Relaxed structures: In6GaSb7

One point defect at a time was put into In6GaSb7: In-on-Sb antisite (site 2 of 7); In-on-Sb antisite (site 5 of 7). The perfect cell has 42 atoms. Its lattice was held, and the atoms relaxed.

A neutral In-on-Sb antisite (site 2 of 7) in In6GaSb7 (R3m), 42-atom cell, relaxed in PBE:
42
Lattice="-6.9787 -4.0292 0 6.9787 -4.0292 0 2.3262 1.3431 26.5866" pbc="T T T"
In -2.313 -4.022 0.034
In 2.328 -4.042 0.036
In 6.968 -4.022 0.036
Sb -4.65 -2.698 1.009
Sb 0.012 -2.679 1.009
Sb 4.643 -2.678 1.009
In -4.65 -2.688 3.874
In 0.005 -2.683 3.875
In 4.653 -2.683 3.874
Sb 0.003 -5.371 4.845
Sb -2.324 -1.341 4.845
Sb 2.329 -1.342 4.853
In 0.002 -5.372 7.713
In 4.653 -5.37 7.713
In 2.326 -1.343 7.72
Sb -2.325 -4.028 8.681
Sb 2.327 -4.03 8.688
Sb 6.979 -4.028 8.688
Ga -2.327 -4.03 11.382
Ga 2.325 -4.03 11.391
Ga -0.001 0 11.391
Sb -4.651 -2.689 12.173
Sb -0.002 -2.688 12.173
Sb 4.651 -2.684 12.173
In -4.634 -2.699 15.052
In -0.021 -2.698 15.052
In 4.65 -2.664 15.052
Sb 0.014 -5.382 16.037
Sb 4.651 -5.355 16.037
Sb 2.31 -1.352 16.039
In -0.046 -5.347 18.913
In -2.327 -1.396 18.913
In 2.366 -1.32 18.917
Sb 2.325 -4.032 19.877
Sb 6.976 -4.029 19.877
In -2.328 -4.03 19.97
In -2.328 -4.03 22.79
In 2.327 -4.03 22.756
In 0 0.001 22.756
Sb 2.322 -6.712 23.759
Sb 0.004 -2.684 23.755
Sb 4.653 -2.691 23.759

A neutral In-on-Sb antisite (site 5 of 7) in In6GaSb7 (R3m), 42-atom cell, relaxed in PBE:
42
Lattice="-6.9787 -4.0292 0 6.9787 -4.0292 0 2.3262 1.3431 26.5866" pbc="T T T"
In -2.325 -4.028 0.003
In 2.327 -4.029 0.018
In 0 0.001 0.018
Sb -4.648 -2.689 0.984
Sb -0.002 -2.687 0.985
Sb 4.653 -2.681 0.984
In -4.63 -2.698 3.858
In -0.019 -2.697 3.858
In 4.654 -2.661 3.858
Sb 0.018 -5.381 4.842
Sb 4.654 -5.352 4.842
Sb 2.312 -1.351 4.845
In -0.042 -5.345 7.717
In -2.324 -1.394 7.717
In 2.369 -1.319 7.722
Sb 2.329 -4.03 8.68
Sb 6.979 -4.027 8.68
In -2.324 -4.028 8.776
Ga -2.331 -4.032 11.436
Ga 2.325 -4.031 11.391
Ga -0.002 -0.001 11.391
Sb 2.315 -6.711 12.207
Sb 0.006 -2.683 12.202
Sb 4.651 -2.698 12.207
In 2.314 -6.71 15.078
In 0.009 -2.681 15.075
In 4.651 -2.7 15.078
Sb -0.012 -5.366 16.053
Sb -2.327 -1.356 16.053
Sb 2.334 -1.338 16.052
In -0.002 -5.37 18.918
In -2.326 -1.346 18.918
In 2.328 -1.342 18.918
Sb -2.327 -4.029 19.896
Sb 2.327 -4.029 19.887
Sb 0 0.001 19.887
In -2.328 -4.03 22.763
In 2.329 -4.03 22.756
In 6.979 -4.027 22.756
Sb 2.325 -6.715 23.733
Sb 0.001 -2.686 23.722
Sb 4.653 -2.687 23.733
